Relaxed structures: InN

In InN, one In atom in 16 was replaced by Si, Fe or Zn. All runs used one cell of 32 atoms, in which the atoms and the lattice relaxed.

Si substituting for In in InN (F-43m), 1 in 16, relaxed in PBEsol (Quantum ESPRESSO):
{"group": "I-43m", "cell": {"a": 9.862}, "sites": [["In", "6b", 0, 0, 0.5], ["In", "24g", 0.0009, 0.2461, 0.7539], ["N", "8c", 0.1053, 0.1053, 0.1053], ["N", "24g", 0.1242, 0.3726, 0.3726], ["Si", "2a", 0, 0, 0]]}

Fe substituting for In in InN (F-43m), 1 in 16, spin-polarized, relaxed in PBEsol (Quantum ESPRESSO):
{"group": "I-43m", "cell": {"a": 9.895}, "sites": [["Fe", "2a", 0, 0, 0], ["In", "6b", 0, 0, 0.5], ["In", "24g", 0.0001, 0.2474, 0.2474], ["N", "8c", 0.1148, 0.1148, 0.1148], ["N", "24g", 0.1246, 0.3738, 0.3738]]}

Zn substituting for In in InN (F-43m), 1 in 16, relaxed in PBEsol (Quantum ESPRESSO):
{"group": "I-43m", "cell": {"a": 9.905}, "sites": [["In", "6b", 0, 0, 0.5], ["In", "24g", 0.0006, 0.2472, 0.2472], ["N", "8c", 0.1193, 0.1193, 0.1193], ["N", "24g", 0.1245, 0.3741, 0.3741], ["Zn", "2a", 0, 0, 0]]}
